Relaxed structures: Sc3Pt2

In Sc3Pt2, every Sc atom was replaced by Ga, Zr or Hf. Each began in the structure of Sc3Pt2, and the atoms and the lattice relaxed within its symmetry.

Sc3Pt2 (P-3m1), relaxed in rev-vdW-DF2 (VASP):
{"group": "P-3m1", "cell": {"a": 4.548, "c": 5.633}, "sites": [["Pt", "2d", "1/3", "2/3", 0.8307], ["Sc", "1a", 0, 0, 0], ["Sc", "2d", "1/3", "2/3", 0.3416]]}

Sc3Pt2 (P-3m1), relaxed in rSCAN (VASP):
{"group": "P-3m1", "cell": {"a": 4.566, "c": 5.634}, "sites": [["Pt", "2d", "1/3", "2/3", 0.8323], ["Sc", "1a", 0, 0, 0], ["Sc", "2d", "1/3", "2/3", 0.3413]]}

Sc3Pt2 (P-3m1), relaxed in MS-B86bl (VASP):
{"group": "P-3m1", "cell": {"a": 4.589, "c": 5.631}, "sites": [["Pt", "2d", "1/3", "2/3", 0.8358], ["Sc", "1a", 0, 0, 0], ["Sc", "2d", "1/3", "2/3", 0.3408]]}

Sc3Pt2 (P-3m1), relaxed in AM05 (SIESTA):
{"group": "P-3m1", "cell": {"a": 4.525, "c": 5.589}, "sites": [["Pt", "2d", "1/3", "2/3", 0.8347], ["Sc", "1a", 0, 0, 0], ["Sc", "2d", "1/3", "2/3", 0.3425]]}

Ga3Pt2 (P-3m1), relaxed in rSCAN (VASP):
{"group": "P-3m1", "cell": {"a": 4.235, "c": 5.271}, "sites": [["Ga", "1a", 0, 0, 0], ["Ga", "2d", "1/3", "2/3", 0.3566], ["Pt", "2d", "1/3", "2/3", 0.8331]]}

Ga3Pt2 (P-3m1), relaxed in MS-B86bl (VASP):
{"group": "P-3m1", "cell": {"a": 4.235, "c": 5.243}, "sites": [["Ga", "1a", 0, 0, 0], ["Ga", "2d", "1/3", "2/3", 0.3535], ["Pt", "2d", "1/3", "2/3", 0.8353]]}

Ga3Pt2 (P-3m1), relaxed in HSE06 (our DFT code):
{"group": "P-3m1", "cell": {"a": 4.253, "c": 5.226}, "sites": [["Ga", "1a", 0, 0, 0], ["Ga", "2d", "1/3", "2/3", 0.3575], ["Pt", "2d", "1/3", "2/3", 0.8377]]}

Zr3Pt2 (P-3m1), relaxed in PBEsol (our DFT code):
{"group": "P-3m1", "cell": {"a": 4.573, "c": 5.764}, "sites": [["Pt", "2d", "1/3", "2/3", 0.7981], ["Zr", "1a", 0, 0, 0], ["Zr", "2d", "1/3", "2/3", 0.3296]]}

Zr3Pt2 (P-3m1), relaxed in rSCAN (VASP):
{"group": "P-3m1", "cell": {"a": 4.551, "c": 6.02}, "sites": [["Pt", "2d", "1/3", "2/3", 0.7852], ["Zr", "1a", 0, 0, 0], ["Zr", "2d", "1/3", "2/3", 0.3311]]}

Zr3Pt2 (P-3m1), relaxed in MS-B86bl (VASP):
{"group": "P-3m1", "cell": {"a": 4.575, "c": 5.89}, "sites": [["Pt", "2d", "1/3", "2/3", 0.7937], ["Zr", "1a", 0, 0, 0], ["Zr", "2d", "1/3", "2/3", 0.3301]]}

Zr3Pt2 (P-3m1), relaxed in HSE06 (our DFT code):
{"group": "P-3m1", "cell": {"a": 4.52, "c": 6.095}, "sites": [["Pt", "2d", "1/3", "2/3", 0.7822], ["Zr", "1a", 0, 0, 0], ["Zr", "2d", "1/3", "2/3", 0.3334]]}

Hf3Pt2 (P-3m1), relaxed in PBEsol (our DFT code):
{"group": "P-3m1", "cell": {"a": 4.511, "c": 5.817}, "sites": [["Hf", "1a", 0, 0, 0], ["Hf", "2d", "1/3", "2/3", 0.3312], ["Pt", "2d", "1/3", "2/3", 0.7931]]}

Hf3Pt2 (P-3m1), relaxed in rev-vdW-DF2 (VASP):
{"group": "P-3m1", "cell": {"a": 4.518, "c": 5.881}, "sites": [["Hf", "1a", 0, 0, 0], ["Hf", "2d", "1/3", "2/3", 0.3306], ["Pt", "2d", "1/3", "2/3", 0.7891]]}

Hf3Pt2 (P-3m1), relaxed in rSCAN (VASP):
{"group": "P-3m1", "cell": {"a": 4.497, "c": 5.965}, "sites": [["Hf", "1a", 0, 0, 0], ["Hf", "2d", "1/3", "2/3", 0.3327], ["Pt", "2d", "1/3", "2/3", 0.7852]]}

Hf3Pt2 (P-3m1), relaxed in MS-B86bl (VASP):
{"group": "P-3m1", "cell": {"a": 4.506, "c": 5.866}, "sites": [["Hf", "1a", 0, 0, 0], ["Hf", "2d", "1/3", "2/3", 0.3312], ["Pt", "2d", "1/3", "2/3", 0.7908]]}

Hf3Pt2 (P-3m1), relaxed in HSE06 (our DFT code):
{"group": "P-3m1", "cell": {"a": 4.508, "c": 6.017}, "sites": [["Hf", "1a", 0, 0, 0], ["Hf", "2d", "1/3", "2/3", 0.3356], ["Pt", "2d", "1/3", "2/3", 0.7855]]}

Hf3Pt2 (P-3m1), relaxed in AM05 (SIESTA):
{"group": "P-3m1", "cell": {"a": 4.517, "c": 5.75}, "sites": [["Hf", "1a", 0, 0, 0], ["Hf", "2d", "1/3", "2/3", 0.3323], ["Pt", "2d", "1/3", "2/3", 0.7983]]}
